Computed properties of SbAgF4 (R-3m)

SbAgF4 was built from ScAgF4 (R-3m; itself made from CaF2 by substitution) by replacing Sc by Sb.

How was it computed?
The geometry is from PBE (GPAW, 600 eV cutoff) under symmetry constraints. Single-point runs followed with mBJ (VASP). Values from the machine-learned potential SevenNet-0 follow a separate relaxation.

Computing times, on virtual CPUs of a shared server
Method | k-points | One run
PBE (GPAW) | 8×8×8 | 4.2 min on 2 CPUs
mBJ (VASP) | 8×8×8 | not given
SevenNet-0 | n/a | under 1 s on 1 CPU
One run is the wall time to compute the 6-atom cell from scratch, at fixed geometry with those k-points, plus any analysis of its bands, orbitals and charges, which differs between methods.

A machine-learned potential finds that this structure, once disturbed, distorts and gains at least 57 meV per atom.

What does the calculation predict?
Band gap (eV): PBE gives 2.60, mBJ gives 3.54
Formation energy (eV/atom): PBE gives −1.785, SevenNet-0 gives −1.811
Volume per atom (Å³): PBE gives 15.75, SevenNet-0 gives 15.66
Bulk modulus (GPa): SevenNet-0 gives 64
Harmonic-mean electron mass (m_e): PBE gives 0.764

In PBE the gap is nearly direct; the valence edge is mainly Ag d; the conduction edge is mainly Ag s and F p.

What is known of its stability?
At 0 K, SevenNet-0 finds it unstable, with imaginary vibration at the zone centre (down to 184i cm⁻¹).

Where are the atoms?
The crystal is trigonal (R-3m). Its primitive cell in extended XYZ format, in Å:
6
Lattice="2.0444 3.5411 0 -2.0444 3.5411 0 0 -2.3607 6.5279" pbc="T T T"
F 0 0 2.765
F 0 2.361 1.091
F 0 2.361 5.437
F 0 4.721 3.763
Sb 0 2.361 3.264
Ag 0 0 0

Ag has 8 F at 2.60 to 2.77 Å; Sb has 8 F at 2.17 to 2.41 Å.